Relaxed structures: Ca3YAl8

In Ca3YAl8, every Ca atom was replaced by Sc, Sr or La. Each began in the structure of Ca3YAl8, and the atoms and the lattice relaxed within its symmetry.

Sc3YAl8 (P3m1), relaxed in PBEsol:
{"group": "P3m1", "cell": {"a": 5.356, "c": 8.839}, "sites": [["Al", "1c", "2/3", "1/3", 0.431], ["Al", "1c", "2/3", "1/3", 0.9335], ["Al", "3d", 0.0081, 0.5041, 0.1859], ["Al", "3d", 0.3251, 0.1626, 0.6779], ["Sc", "1a", 0, 0, 0.0039], ["Sc", "1a", 0, 0, 0.3663], ["Sc", "1b", "1/3", "2/3", 0.4977], ["Y", "1b", "1/3", "2/3", 0.8663]]}

Sc3YAl8 (P3m1), relaxed in r2SCAN+SOC:
{"group": "P3m1", "cell": {"a": 5.379, "c": 8.883}, "sites": [["Al", "1c", "2/3", "1/3", 0.431], ["Al", "1c", "2/3", "1/3", 0.9336], ["Al", "3d", 0.0077, 0.5039, 0.1862], ["Al", "3d", 0.3255, 0.1627, 0.6776], ["Sc", "1a", 0, 0, 0.0038], ["Sc", "1a", 0, 0, 0.3666], ["Sc", "1b", "1/3", "2/3", 0.4974], ["Y", "1b", "1/3", "2/3", 0.8665]]}

Sr3YAl8 (P3m1), relaxed in PBEsol:
{"group": "P3m1", "cell": {"a": 5.758, "c": 9.242}, "sites": [["Al", "1c", "2/3", "1/3", 0.4329], ["Al", "1c", "2/3", "1/3", 0.9327], ["Al", "3d", 0.0105, 0.5053, 0.1754], ["Al", "3d", 0.3271, 0.1636, 0.6899], ["Sr", "1a", 0, 0, 0.0015], ["Sr", "1a", 0, 0, 0.3656], ["Sr", "1b", "1/3", "2/3", 0.4983], ["Y", "1b", "1/3", "2/3", 0.863]]}

Sr3YAl8 (P3m1), relaxed in r2SCAN+SOC:
{"group": "P3m1", "cell": {"a": 5.8, "c": 9.321}, "sites": [["Al", "1c", "2/3", "1/3", 0.4337], ["Al", "1c", "2/3", "1/3", 0.933], ["Al", "3d", 0.0101, 0.5051, 0.1751], ["Al", "3d", 0.3288, 0.1644, 0.6901], ["Sr", "1a", 0, 0, 0.0013], ["Sr", "1a", 0, 0, 0.3655], ["Sr", "1b", "1/3", "2/3", 0.4982], ["Y", "1b", "1/3", "2/3", 0.8627]]}

La3YAl8 (P3m1), relaxed in PBEsol:
{"group": "P3m1", "cell": {"a": 5.641, "c": 9.324}, "sites": [["Al", "1c", "2/3", "1/3", 0.4356], ["Al", "1c", "2/3", "1/3", 0.9316], ["Al", "3d", 0.0082, 0.5041, 0.1784], ["Al", "3d", 0.326, 0.163, 0.6871], ["La", "1a", 0, 0, 0.0036], ["La", "1a", 0, 0, 0.3612], ["La", "1b", "1/3", "2/3", 0.4975], ["Y", "1b", "1/3", "2/3", 0.8639]]}

La3YAl8 (P3m1), relaxed in r2SCAN+SOC:
{"group": "P3m1", "cell": {"a": 5.679, "c": 9.429}, "sites": [["Al", "1c", "2/3", "1/3", 0.436], ["Al", "1c", "2/3", "1/3", 0.9312], ["Al", "3d", 0.0072, 0.5036, 0.178], ["Al", "3d", 0.3271, 0.1636, 0.6875], ["La", "1a", 0, 0, 0.0025], ["La", "1a", 0, 0, 0.3623], ["La", "1b", "1/3", "2/3", 0.497], ["Y", "1b", "1/3", "2/3", 0.8644]]}

Sr3YAl8 (P3m1), held on the lattice of Ca3YAl8, relaxed in r2SCAN:
{"group": "P3m1", "cell": {"a": 5.646, "c": 9.083}, "sites": [["Al", "1c", "2/3", "1/3", 0.433], ["Al", "1c", "2/3", "1/3", 0.9329], ["Al", "3d", 0.0095, 0.5047, 0.1763], ["Al", "3d", 0.3279, 0.164, 0.689], ["Sr", "1a", 0, 0, 0.0022], ["Sr", "1a", 0, 0, 0.3656], ["Sr", "1b", "1/3", "2/3", 0.4978], ["Y", "1b", "1/3", "2/3", 0.8627]]}

Sr3YAl8 (P3m1), held on the lattice of Ca3YAl8, relaxed in PBEsol:
{"group": "P3m1", "cell": {"a": 5.615, "c": 9.035}, "sites": [["Al", "1c", "2/3", "1/3", 0.4326], ["Al", "1c", "2/3", "1/3", 0.9327], ["Al", "3d", 0.0098, 0.5049, 0.1764], ["Al", "3d", 0.3268, 0.1634, 0.6889], ["Sr", "1a", 0, 0, 0.0024], ["Sr", "1a", 0, 0, 0.3654], ["Sr", "1b", "1/3", "2/3", 0.4981], ["Y", "1b", "1/3", "2/3", 0.8626]]}

Sr3YAl8 (P3m1), held on the lattice of Ca3YAl8, relaxed in r2SCAN+SOC:
{"group": "P3m1", "cell": {"a": 5.644, "c": 9.085}, "sites": [["Al", "1c", "2/3", "1/3", 0.433], ["Al", "1c", "2/3", "1/3", 0.9329], ["Al", "3d", 0.0093, 0.5047, 0.1763], ["Al", "3d", 0.3281, 0.1641, 0.6891], ["Sr", "1a", 0, 0, 0.0022], ["Sr", "1a", 0, 0, 0.3655], ["Sr", "1b", "1/3", "2/3", 0.4979], ["Y", "1b", "1/3", "2/3", 0.8624]]}
